Relaxed structures: Ti2MnFe

One point defect at a time was put into Ti2MnFe: Ti vacancy; Mn-on-Ti antisite; Fe-on-Mn antisite. The perfect cell has 32 atoms. Its lattice was held, and the atoms relaxed.

Ti2MnFe (Fm-3m), spin-polarized, relaxed in r2SCAN+rVV10:
{"group": "Fm-3m", "cell": {"a": 5.899}, "sites": [["Fe", "4b", 0, 0, 0.5], ["Mn", "4a", 0, 0, 0], ["Ti", "8c", 0.25, 0.25, 0.25]]}

A neutral Ti vacancy in Ti2MnFe (Fm-3m), 32-atom cell, spin-polarized, relaxed in r2SCAN (doubtful):
{"group": "F-43m", "cell": {"a": 11.84}, "sites": [["Fe", "16e", 0.1194, 0.1194, 0.8806], ["Fe", "16e", 0.1268, 0.1268, 0.3732], ["Mn", "16e", 0.1091, 0.1091, 0.1091], ["Mn", "16e", 0.1266, 0.1266, 0.6266], ["Ti", "4b", 0, 0, 0.5], ["Ti", "4c", 0.25, 0.25, 0.25], ["Ti", "4d", 0.25, 0.25, 0.75], ["Ti", "24f", 0, 0, 0.2617], ["Ti", "24g", 0.0025, 0.25, 0.75]]}

A neutral Ti vacancy in Ti2MnFe (Fm-3m), 32-atom cell, spin-polarized, relaxed in PBEsol:
{"group": "F-43m", "cell": {"a": 11.709}, "sites": [["Fe", "16e", 0.1255, 0.1255, 0.8745], ["Fe", "16e", 0.1258, 0.1258, 0.3742], ["Mn", "16e", 0.1228, 0.3772, 0.3772], ["Mn", "16e", 0.1244, 0.1244, 0.6244], ["Ti", "4b", 0, 0, 0.5], ["Ti", "4c", 0.25, 0.25, 0.25], ["Ti", "4d", 0.25, 0.25, 0.75], ["Ti", "24f", 0, 0, 0.246], ["Ti", "24g", 0.0006, 0.25, 0.75]]}

A neutral Ti vacancy in Ti2MnFe (Fm-3m), 32-atom cell, spin-polarized, relaxed in r2SCAN+rVV10 (doubtful):
{"group": "F-43m", "cell": {"a": 11.798}, "sites": [["Fe", "16e", 0.1195, 0.1195, 0.8805], ["Fe", "16e", 0.1268, 0.1268, 0.3732], ["Mn", "16e", 0.1092, 0.1092, 0.1092], ["Mn", "16e", 0.1265, 0.1265, 0.6265], ["Ti", "4b", 0, 0, 0.5], ["Ti", "4c", 0.25, 0.25, 0.25], ["Ti", "4d", 0.25, 0.25, 0.75], ["Ti", "24f", 0, 0, 0.2613], ["Ti", "24g", 0.0024, 0.25, 0.75]]}

A neutral Mn-on-Ti antisite in Ti2MnFe (Fm-3m), 32-atom cell, spin-polarized, relaxed in r2SCAN (doubtful):
{"group": "F-43m", "cell": {"a": 11.84}, "sites": [["Fe", "16e", 0.1255, 0.1255, 0.8745], ["Fe", "16e", 0.1255, 0.1255, 0.3745], ["Mn", "4a", 0, 0, 0], ["Mn", "16e", 0.1244, 0.1244, 0.6244], ["Mn", "16e", 0.1258, 0.1258, 0.1258], ["Ti", "4b", 0, 0, 0.5], ["Ti", "4c", 0.25, 0.25, 0.25], ["Ti", "4d", 0.25, 0.25, 0.75], ["Ti", "24f", 0, 0, 0.2458], ["Ti", "24g", 0.0005, 0.25, 0.75]]}

A neutral Mn-on-Ti antisite in Ti2MnFe (Fm-3m), 32-atom cell, spin-polarized, relaxed in PBEsol:
{"group": "F-43m", "cell": {"a": 11.709}, "sites": [["Fe", "16e", 0.1237, 0.1237, 0.8763], ["Fe", "16e", 0.1264, 0.1264, 0.3736], ["Mn", "4a", 0, 0, 0], ["Mn", "16e", 0.1202, 0.1202, 0.1202], ["Mn", "16e", 0.1254, 0.1254, 0.6254], ["Ti", "4b", 0, 0, 0.5], ["Ti", "4c", 0.25, 0.25, 0.25], ["Ti", "4d", 0.25, 0.25, 0.75], ["Ti", "24f", 0, 0, 0.2485], ["Ti", "24g", 0.0007, 0.25, 0.75]]}

A neutral Mn-on-Ti antisite in Ti2MnFe (Fm-3m), 32-atom cell, spin-polarized, relaxed in r2SCAN+rVV10 (doubtful):
{"group": "F-43m", "cell": {"a": 11.798}, "sites": [["Fe", "16e", 0.1236, 0.1236, 0.3764], ["Fe", "16e", 0.1277, 0.1277, 0.8723], ["Mn", "4a", 0, 0, 0], ["Mn", "16e", 0.1247, 0.1247, 0.6247], ["Mn", "16e", 0.1251, 0.1251, 0.1251], ["Ti", "4b", 0, 0, 0.5], ["Ti", "4c", 0.25, 0.25, 0.25], ["Ti", "4d", 0.25, 0.25, 0.75], ["Ti", "24f", 0, 0, 0.2412], ["Ti", "24g", 0.0063, 0.25, 0.25]]}

A neutral Fe-on-Mn antisite in Ti2MnFe (Fm-3m), 32-atom cell, spin-polarized, relaxed in r2SCAN:
{"group": "Fm-3m", "cell": {"a": 11.84}, "sites": [["Fe", "4a", 0, 0, 0], ["Fe", "8c", 0.25, 0.25, 0.25], ["Fe", "24e", 0, 0, 0.2498], ["Mn", "4b", 0, 0, 0.5], ["Mn", "24d", 0, 0.25, 0.25], ["Ti", "32f", 0.1249, 0.1249, 0.1249], ["Ti", "32f", 0.1249, 0.1249, 0.3751]]}

A neutral Fe-on-Mn antisite in Ti2MnFe (Fm-3m), 32-atom cell, spin-polarized, relaxed in PBEsol:
{"group": "Fm-3m", "cell": {"a": 11.709}, "sites": [["Fe", "4a", 0, 0, 0], ["Fe", "8c", 0.25, 0.25, 0.25], ["Fe", "24e", 0, 0, 0.2495], ["Mn", "4b", 0, 0, 0.5], ["Mn", "24d", 0, 0.25, 0.25], ["Ti", "32f", 0.125, 0.125, 0.375], ["Ti", "32f", 0.1251, 0.1251, 0.1251]]}

A neutral Fe-on-Mn antisite in Ti2MnFe (Fm-3m), 32-atom cell, spin-polarized, relaxed in r2SCAN+rVV10:
{"group": "Fm-3m", "cell": {"a": 11.798}, "sites": [["Fe", "4a", 0, 0, 0], ["Fe", "8c", 0.25, 0.25, 0.25], ["Fe", "24e", 0, 0, 0.2497], ["Mn", "4b", 0, 0, 0.5], ["Mn", "24d", 0, 0.25, 0.25], ["Ti", "32f", 0.1249, 0.1249, 0.3751], ["Ti", "32f", 0.1249, 0.1249, 0.1249]]}
